Relaxed structures: YScN2

In YScN2, one N atom in 16 (site 7 of 8) was replaced by O, P or S. All runs used one cell of 32 atoms, in which the atoms and the lattice relaxed.

YScN2 (Pmm2), relaxed in r2SCAN:
{"group": "Pmm2", "cell": {"a": 4.719, "b": 4.723, "c": 9.422}, "sites": [["N", "1a", 0, 0, 0.2589], ["N", "1a", 0, 0, 0.7381], ["N", "1b", 0, 0.5, 0.0012], ["N", "1b", 0, 0.5, 0.4984], ["N", "1c", 0.5, 0, 0.0121], ["N", "1c", 0.5, 0, 0.4911], ["N", "1d", 0.5, 0.5, 0.2571], ["N", "1d", 0.5, 0.5, 0.7598], ["Sc", "1a", 0, 0, 0.4949], ["Sc", "1c", 0.5, 0, 0.2539], ["Sc", "1d", 0.5, 0.5, 0.0006], ["Sc", "1d", 0.5, 0.5, 0.4889], ["Y", "1a", 0, 0, 0.0036], ["Y", "1b", 0, 0.5, 0.2519], ["Y", "1b", 0, 0.5, 0.7454], ["Y", "1c", 0.5, 0, 0.744]]}

YScN2 (Pmm2), relaxed in PBEsol:
{"group": "Pmm2", "cell": {"a": 4.683, "b": 4.687, "c": 9.351}, "sites": [["N", "1a", 0, 0, 0.0117], ["N", "1a", 0, 0, 0.4914], ["N", "1b", 0, 0.5, 0.257], ["N", "1b", 0, 0.5, 0.7597], ["N", "1c", 0.5, 0, 0.2584], ["N", "1c", 0.5, 0, 0.7381], ["N", "1d", 0.5, 0.5, 0.0011], ["N", "1d", 0.5, 0.5, 0.4984], ["Sc", "1a", 0, 0, 0.2537], ["Sc", "1b", 0, 0.5, 0.0008], ["Sc", "1b", 0, 0.5, 0.4895], ["Sc", "1c", 0.5, 0, 0.4951], ["Y", "1a", 0, 0, 0.7442], ["Y", "1c", 0.5, 0, 0.0035], ["Y", "1d", 0.5, 0.5, 0.2518], ["Y", "1d", 0.5, 0.5, 0.7455]]}

YScN2 (Pmm2), relaxed in r2SCAN+SOC:
{"group": "Pmm2", "cell": {"a": 4.719, "b": 4.723, "c": 9.422}, "sites": [["N", "1a", 0, 0, 0.2589], ["N", "1a", 0, 0, 0.7381], ["N", "1b", 0, 0.5, 0.0012], ["N", "1b", 0, 0.5, 0.4984], ["N", "1c", 0.5, 0, 0.0121], ["N", "1c", 0.5, 0, 0.4911], ["N", "1d", 0.5, 0.5, 0.2571], ["N", "1d", 0.5, 0.5, 0.7598], ["Sc", "1a", 0, 0, 0.4949], ["Sc", "1c", 0.5, 0, 0.2539], ["Sc", "1d", 0.5, 0.5, 0.0006], ["Sc", "1d", 0.5, 0.5, 0.4889], ["Y", "1a", 0, 0, 0.0036], ["Y", "1b", 0, 0.5, 0.2519], ["Y", "1b", 0, 0.5, 0.7454], ["Y", "1c", 0.5, 0, 0.744]]}

YScN2 (Pmm2), relaxed in HSE06:
{"group": "Pmm2", "cell": {"a": 4.709, "b": 4.712, "c": 9.382}, "sites": [["N", "1a", 0, 0, 0.2595], ["N", "1a", 0, 0, 0.7389], ["N", "1b", 0, 0.5, 0.0013], ["N", "1b", 0, 0.5, 0.4985], ["N", "1c", 0.5, 0, 0.0115], ["N", "1c", 0.5, 0, 0.4908], ["N", "1d", 0.5, 0.5, 0.2554], ["N", "1d", 0.5, 0.5, 0.7564], ["Sc", "1a", 0, 0, 0.4951], ["Sc", "1c", 0.5, 0, 0.2542], ["Sc", "1d", 0.5, 0.5, 0.0018], ["Sc", "1d", 0.5, 0.5, 0.4906], ["Y", "1a", 0, 0, 0.0036], ["Y", "1b", 0, 0.5, 0.2524], ["Y", "1b", 0, 0.5, 0.7456], ["Y", "1c", 0.5, 0, 0.7444]]}

O substituting for N (site 7 of 8) in YScN2 (Pmm2), 1 in 16, relaxed in r2SCAN:
32
Lattice="-4.7056 4.7271 0 -4.7056 -4.7271 0 4.7056 0 9.4028" pbc="T T T"
N -4.706 -2.364 0.013
Sc -2.353 -2.274 0.026
Y -4.718 0 0.033
Y 0.013 0 0.033
Sc -2.353 2.274 0.026
N -4.706 2.364 0.013
O -7.058 0 0.077
N -2.353 0 0.088
Y -4.706 -2.364 2.381
N -2.353 -2.365 2.366
N -4.729 0 2.423
Sc -2.353 0 2.409
N 0.024 0 2.423
Y -4.706 2.364 2.381
N -2.353 2.365 2.366
Sc -7.058 0 2.454
Sc -2.353 -2.358 4.631
N -7.058 0 4.607
N -2.353 0 4.615
Sc -2.353 2.358 4.631
N -4.706 -2.364 4.689
Sc -4.705 0 4.659
Sc 0 0 4.659
N -4.706 2.364 4.689
Y 0 -2.364 7.013
N -4.697 0 6.97
Y -2.353 0 6.973
N -0.009 0 6.97
Y 2.353 0 6.987
Y 0 2.364 7.013
N -2.353 -2.361 7.107
N -2.353 2.361 7.107

O substituting for N (site 7 of 8) in YScN2 (Pmm2), 1 in 16, relaxed in PBEsol:
32
Lattice="-4.6698 4.6908 0 -4.6698 -4.6908 0 4.6698 0 9.3353" pbc="T T T"
N -4.67 -2.345 0.012
Sc -2.335 -2.261 0.026
Y -4.682 0 0.031
Y 0.012 0 0.031
N -4.67 2.345 0.012
Sc -2.335 2.261 0.026
O -7.005 0 0.075
N -2.335 0 0.085
N -2.335 -2.348 2.349
N -2.335 2.348 2.349
Y -4.67 -2.345 2.363
Sc -7.005 0 2.431
N -4.692 0 2.404
Sc -2.335 0 2.388
N 0.023 0 2.404
Y -4.67 2.345 2.363
Sc -2.335 -2.341 4.603
N -7.005 0 4.578
Sc -4.669 0 4.628
N -2.335 0 4.585
Sc 0 0 4.628
Sc -2.335 2.341 4.603
N -4.67 -2.345 4.656
N -4.67 2.345 4.656
N -4.661 0 6.921
Y -2.335 0 6.926
N -0.009 0 6.921
Y 2.335 0 6.94
Y 0 -2.345 6.964
Y 0 2.345 6.964
N -2.335 -2.343 7.051
N -2.335 2.343 7.051

O substituting for N (site 7 of 8) in YScN2 (Pmm2), 1 in 16, relaxed in r2SCAN+SOC:
32
Lattice="-4.7055 4.7269 0 -4.7055 -4.7269 0 4.7055 0 9.4021" pbc="T T T"
N -4.705 -2.363 0.013
Sc -2.353 -2.274 0.028
Y -4.718 0 0.034
Y 0.013 0 0.034
Sc -2.353 2.274 0.028
N -4.705 2.363 0.013
O -7.058 0 0.077
N -2.353 0 0.087
Y -4.705 -2.363 2.381
N -2.353 -2.365 2.365
N -4.729 0 2.422
Sc -2.353 0 2.409
N 0.024 0 2.422
Y -4.705 2.363 2.381
N -2.353 2.365 2.365
Sc -7.058 0 2.454
Sc -2.353 -2.358 4.631
N -7.058 0 4.607
N -2.353 0 4.615
Sc -2.353 2.358 4.631
N -4.705 -2.363 4.689
Sc -4.705 0 4.659
Sc 0 0 4.659
N -4.705 2.363 4.689
Y 0 -2.363 7.013
N -4.696 0 6.969
Y -2.353 0 6.972
N -0.009 0 6.969
Y 2.353 0 6.987
Y 0 2.363 7.013
N -2.353 -2.361 7.104
N -2.353 2.361 7.104

O substituting for N (site 7 of 8) in YScN2 (Pmm2), 1 in 16, relaxed in HSE06:
32
Lattice="-4.6919 4.7144 0 -4.6919 -4.7144 0 4.6919 0 9.3746" pbc="T T T"
N -4.692 -2.357 0.013
Sc -2.346 -2.267 0.031
Y -4.703 0 0.032
Y 0.012 0 0.032
Sc -2.346 2.267 0.031
N -4.692 2.357 0.013
O -7.038 0 0.081
N -2.346 0 0.089
Y -4.692 -2.357 2.374
N -2.346 -2.359 2.354
Sc -7.038 0 2.445
N -4.716 0 2.417
Sc -2.346 0 2.4
N 0.024 0 2.417
Y -4.692 2.357 2.374
N -2.346 2.359 2.354
Sc -2.346 -2.352 4.623
N -7.038 0 4.594
Sc -4.692 0 4.646
N -2.346 0 4.601
Sc 0 0 4.646
Sc -2.346 2.352 4.623
N -4.692 -2.357 4.675
N -4.692 2.357 4.675
N -4.683 0 6.95
N -0.009 0 6.95
Y 0 -2.357 6.994
Y -2.346 0 6.951
Y 2.346 0 6.969
Y 0 2.357 6.994
N -2.346 -2.355 7.074
N -2.346 2.355 7.074

P substituting for N (site 7 of 8) in YScN2 (Pmm2), 1 in 16, relaxed in r2SCAN:
32
Lattice="-4.8258 4.7543 0.0022 -4.8258 -4.7543 0.0022 4.8214 0 9.5181" pbc="T T T"
N -4.694 -2.372 0.018
Y -0.151 0.005 0.046
N -4.694 2.382 0.018
P -7.235 0.005 0.12
Y -4.708 0.005 0.051
N -2.423 0.005 0.102
Y -4.869 -2.367 2.423
Y -4.869 2.377 2.423
N -2.432 -2.338 2.523
N -4.783 0.005 2.519
Sc -2.447 0.005 2.506
N -0.038 0.005 2.512
N -2.432 2.348 2.523
Sc -7.295 0.005 2.604
Sc -2.513 -2.361 4.68
N -7.221 0.005 4.706
Sc -4.859 0.005 4.726
N -2.395 0.005 4.675
Sc -0.05 0.005 4.731
Sc -2.513 2.371 4.68
N -4.736 -2.37 4.76
N -4.736 2.38 4.76
N -4.87 0.005 7.009
Y -2.441 0.005 6.98
N -0.014 0.005 6.995
Y 2.389 0.005 7.023
Y -0.034 -2.372 7.098
Y -0.034 2.381 7.098
N -2.429 -2.393 7.178
N -2.429 2.402 7.178
Sc 2.296 -2.261 9.503
Sc 2.296 2.271 9.503

P substituting for N (site 7 of 8) in YScN2 (Pmm2), 1 in 16, relaxed in PBEsol:
32
Lattice="-4.7877 4.7162 0.0049 -4.7877 -4.7162 0.0049 4.778 0 9.4368" pbc="T T T"
N -4.666 -2.355 0.019
Y -4.671 0.005 0.043
Y -0.147 0.005 0.042
N -4.666 2.365 0.019
P -7.173 0.005 0.123
N -2.401 0.005 0.106
Y -4.843 -2.342 2.402
Y -4.843 2.352 2.402
N -2.417 -2.321 2.495
N -4.694 0.005 2.493
Sc -2.461 0.005 2.473
N 0.017 0.005 2.485
N -2.417 2.33 2.495
Sc -7.296 0.005 2.583
Sc -2.488 -2.342 4.646
N -2.358 0.005 4.639
Sc -2.488 2.352 4.646
N -4.715 -2.348 4.723
N -7.153 0.005 4.677
Sc -4.838 0.005 4.688
Sc -0.065 0.005 4.696
N -4.715 2.358 4.723
Y -2.432 0.005 6.924
N -0.013 0.005 6.946
Y -0.039 -2.353 7.043
N -4.83 0.005 6.963
Y 2.363 0.005 6.97
Y -0.039 2.363 7.043
N -2.415 -2.372 7.123
N -2.415 2.381 7.123
Sc 2.283 -2.242 9.431
Sc 2.283 2.251 9.431

P substituting for N (site 7 of 8) in YScN2 (Pmm2), 1 in 16, relaxed in r2SCAN+SOC:
32
Lattice="-4.8332 4.7528 0.0044 -4.8332 -4.7528 0.0044 4.8245 0 9.511" pbc="T T T"
N -4.699 -2.371 0.02
Y -4.712 0.005 0.048
Y -0.148 0.005 0.046
N -4.699 2.381 0.02
P -7.238 0.005 0.125
N -2.421 0.005 0.102
Y -4.89 -2.358 2.424
Y -4.89 2.368 2.424
N -2.439 -2.337 2.522
N -4.729 0.005 2.518
Sc -2.486 0.005 2.505
N 0.016 0.005 2.511
N -2.439 2.347 2.522
Sc -7.375 0.005 2.606
Sc -2.52 -2.36 4.678
N -7.216 0.005 4.707
Sc -4.887 0.005 4.724
N -2.376 0.005 4.676
Sc -0.071 0.005 4.734
Sc -2.52 2.37 4.678
N -4.751 -2.366 4.759
N -4.751 2.376 4.759
N -4.875 0.005 7.01
Y -2.454 0.005 6.978
N -0.011 0.005 6.992
Y 2.387 0.005 7.018
Y -0.038 -2.371 7.095
Y -0.038 2.381 7.095
N -2.437 -2.392 7.174
N -2.437 2.402 7.174
Sc 2.293 -2.26 9.499
Sc 2.293 2.27 9.499

P substituting for N (site 7 of 8) in YScN2 (Pmm2), 1 in 16, relaxed in HSE06:
32
Lattice="-4.8148 4.7451 0.0022 -4.8148 -4.7451 0.0022 4.8104 0 9.4797" pbc="T T T"
N -4.682 -2.367 0.02
Sc -2.521 -2.255 0.004
Y -4.696 0.005 0.048
Y -0.148 0.005 0.045
Sc -2.521 2.265 0.004
N -4.682 2.377 0.02
P -7.216 0.005 0.114
N -2.416 0.005 0.097
Y -4.86 -2.361 2.417
Y -4.86 2.371 2.417
N -2.426 -2.332 2.498
N -4.76 0.005 2.512
Sc -2.449 0.005 2.501
N -0.024 0.005 2.506
N -2.426 2.342 2.498
Sc -7.292 0.005 2.595
N -4.736 -2.364 4.741
Sc -2.503 -2.357 4.673
N -7.213 0.005 4.685
Sc -4.844 0.005 4.707
N -2.395 0.005 4.657
Sc -0.045 0.005 4.714
N -4.736 2.374 4.741
Sc -2.503 2.367 4.673
N -4.856 0.005 6.987
Y -2.435 0.005 6.952
N -0.009 0.005 6.974
Y 2.384 0.005 6.997
N -2.423 -2.388 7.118
Y -0.033 -2.367 7.07
N -2.423 2.397 7.118
Y -0.033 2.377 7.07

S substituting for N (site 7 of 8) in YScN2 (Pmm2), 1 in 16, relaxed in r2SCAN:
32
Lattice="-4.7855 4.754 0 -4.7855 -4.754 0 4.7855 0 9.4973" pbc="T T T"
N -4.786 -2.377 0.01
Y -4.651 0 0.032
Y -0.134 0 0.032
N -4.786 2.377 0.01
S -7.178 0 0.09
N -2.393 0 0.075
Y -4.786 -2.377 2.41
Y -4.786 2.377 2.41
N -2.393 -2.357 2.452
N -4.775 0 2.477
Sc -2.393 0 2.489
N -0.011 0 2.477
N -2.393 2.357 2.452
Sc -7.178 0 2.594
N -2.393 0 4.646
N -4.786 -2.377 4.736
Sc -2.393 -2.367 4.668
N -7.178 0 4.678
Sc -4.782 0 4.706
Sc -0.003 0 4.706
N -4.786 2.377 4.736
Sc -2.393 2.367 4.668
Y -2.393 0 6.94
N -4.79 0 7.007
N 0.004 0 7.007
Y 2.393 0 7.007
Y 0 -2.377 7.076
Y 0 2.377 7.076
N -2.393 -2.387 7.152
N -2.393 2.387 7.152
Sc 2.393 -2.242 9.496
Sc 2.393 2.242 9.496

S substituting for N (site 7 of 8) in YScN2 (Pmm2), 1 in 16, relaxed in PBEsol:
32
Lattice="-4.7467 4.7172 0 -4.7467 -4.7172 0 4.7467 0 9.4212" pbc="T T T"
N -4.747 -2.359 0.011
Sc -2.373 -2.229 0.015
Y -4.617 0 0.029
Y -0.13 0 0.029
Sc -2.373 2.229 0.015
N -4.747 2.359 0.011
S -7.12 0 0.087
N -2.373 0 0.077
Y -4.747 -2.359 2.39
N -2.373 -2.34 2.418
N -2.373 2.34 2.418
Y -4.747 2.359 2.39
N -4.739 0 2.455
Sc -2.373 0 2.459
N -0.008 0 2.455
Sc -7.12 0 2.566
Sc -2.373 -2.351 4.643
N -7.12 0 4.646
N -2.373 0 4.607
Sc -2.373 2.351 4.643
N -4.747 -2.359 4.698
Sc -4.744 0 4.669
Sc -0.003 0 4.669
N -4.747 2.359 4.698
Y -2.373 0 6.888
Y 0 -2.359 7.021
N -4.751 0 6.958
N 0.004 0 6.958
Y 2.373 0 6.96
Y 0 2.359 7.021
N -2.373 -2.368 7.075
N -2.373 2.368 7.075

S substituting for N (site 7 of 8) in YScN2 (Pmm2), 1 in 16, relaxed in r2SCAN+SOC:
32
Lattice="-4.7849 4.7535 0 -4.7849 -4.7535 0 4.7849 0 9.4978" pbc="T T T"
N -4.785 -2.377 0.011
Sc -2.392 -2.242 0.001
Y -4.651 0 0.032
Y -0.134 0 0.032
Sc -2.392 2.242 0.001
N -4.785 2.377 0.011
S -7.177 0 0.09
N -2.392 0 0.076
Y -4.785 -2.377 2.41
Y -4.785 2.377 2.41
N -2.392 -2.357 2.451
N -4.775 0 2.477
Sc -2.392 0 2.489
N -0.01 0 2.477
N -2.392 2.357 2.451
Sc -7.177 0 2.594
N -2.392 0 4.646
N -4.785 -2.377 4.736
Sc -2.392 -2.367 4.669
N -7.177 0 4.678
Sc -4.782 0 4.706
Sc -0.003 0 4.706
N -4.785 2.377 4.736
Sc -2.392 2.367 4.669
Y -2.392 0 6.94
N -4.789 0 7.008
N 0.004 0 7.008
Y 2.392 0 7.007
N -2.392 -2.387 7.149
Y 0 -2.377 7.076
N -2.392 2.387 7.149
Y 0 2.377 7.076

S substituting for N (site 7 of 8) in YScN2 (Pmm2), 1 in 16, relaxed in HSE06:
32
Lattice="-4.772 4.7404 0 -4.772 -4.7404 0 4.772 0 9.465" pbc="T T T"
N -4.772 -2.37 0.012
Sc -2.386 -2.234 0.019
Y -4.64 0 0.03
Y -0.132 0 0.03
Sc -2.386 2.234 0.019
N -4.772 2.37 0.012
S -7.158 0 0.087
N -2.386 0 0.079
Y -4.772 -2.37 2.403
N -2.386 -2.35 2.429
Y -4.772 2.37 2.403
N -2.386 2.35 2.429
N -4.764 0 2.471
Sc -2.386 0 2.48
N -0.008 0 2.471
Sc -7.158 0 2.584
N -2.386 0 4.63
N -4.772 -2.37 4.719
Sc -2.386 -2.361 4.665
N -7.158 0 4.661
Sc -4.769 0 4.691
Sc -0.003 0 4.691
N -4.772 2.37 4.719
Sc -2.386 2.361 4.665
Y -2.386 0 6.916
N -4.776 0 6.986
N 0.004 0 6.986
Y 2.386 0 6.985
N -2.386 -2.38 7.101
Y 0 -2.37 7.054
N -2.386 2.38 7.101
Y 0 2.37 7.054
